W2Mo2Ir3Pt (Cmm2)

The starting structure is that of MoIr (Pmma), with 1/4 of the Ir replaced by Pt and 1/2 of the Mo replaced by W in one ordered arrangement.

How was it computed?
The geometry is from PBEsol (our DFT code, 420 eV cutoff) under symmetry constraints.

Computing times, on virtual CPUs of a shared AMD EPYC server
Method | k-points | One run
PBEsol (our DFT code) | 8×8×8 | 87 s on 1 CPU
r2SCAN (our DFT code) | 8×8×8 | 2.6 min on 1 CPU
OFR2 (VASP) | 8×8×8 | not given
HSE06 (our DFT code) | 7×7×7 | 1.7 min on 8 CPUs
HISS+SOC (our DFT code) | 7×7×7 | 5.2 min on 16 CPUs
PBEsol+DMFT (w2dynamics) | 8×8×8 | not given
One run is the wall time to compute the 8-atom cell from scratch, at fixed geometry with those k-points, plus any analysis of its bands, orbitals and charges, which differs between methods. DMFT's k-points and times are for primitive cells, which can have fewer atoms, and one run covers its bands and all the iterations of its loop.

The resistivity is only the part that phonons cause in a perfect, ordered crystal, by the Boltzmann equation with harmonic phonons and no thermal expansion. In tests, half of 74 compounds measured 1.1 to 2 times r2SCAN's value, or 1.2 to 2.1 times PBEsol's, in part from their defects. A quarter measured more, carbides often several times as much, and a few about a third less than was computed. Spin-orbit coupling is left out, and can matter with Ir or Pt or W: in tests with Ta, W, Re, Ir and Pt, leaving it out put the resistivity 4 to 36% low. The mean over directions is the inverse of the mean conductivity, and is near a polycrystal's value.

Where are the atoms?
The crystal is orthorhombic (Cmm2). Its primitive cell in JSON:
{"lattice_angstrom": [[2.7428, -4.4359, 0.0], [2.7428, 4.4359, 0.0], [0.0, 0.0, 4.828]], "species": ["Mo", "Mo", "W", "W", "Ir", "Ir", "Ir", "Pt"], "fractional": [[0.7449, 0.7449, 0.1712], [0.2551, 0.2551, 0.1712], [0.5, 0.0, 0.8311], [0.0, 0.5, 0.8311], [0.7503, 0.2497, 0.3254], [0.5, 0.5, 0.6746], [0.2497, 0.7503, 0.3254], [0.0, 0.0, 0.6702]]}

What does the calculation predict?
Property | PBEsol
Formation energy (eV/atom) | −0.344
Volume per atom (Å³) | 14.69
Resistivity from phonons at 300 K (mean over directions), in μΩ cm | 10.9
Bulk modulus (GPa) | 344

It has no band gap in PBEsol, and the states at the Fermi level are mainly Mo d, Ir d and W d. It has none in HSE06 or HISS+SOC either. Dynamical mean-field theory (PBEsol+DMFT in w2dynamics; U = 3.2 eV and J = 0.53 eV on Mo d) describes the paramagnet at 600 K. Such results depend on U and J. The paramagnet is a Fermi liquid. It has a mass enhancement of 1.0 and no large unscreened d moment.

What is known of its stability?
At 0 K, PBEsol finds no imaginary vibration in a supercell of 96 atoms.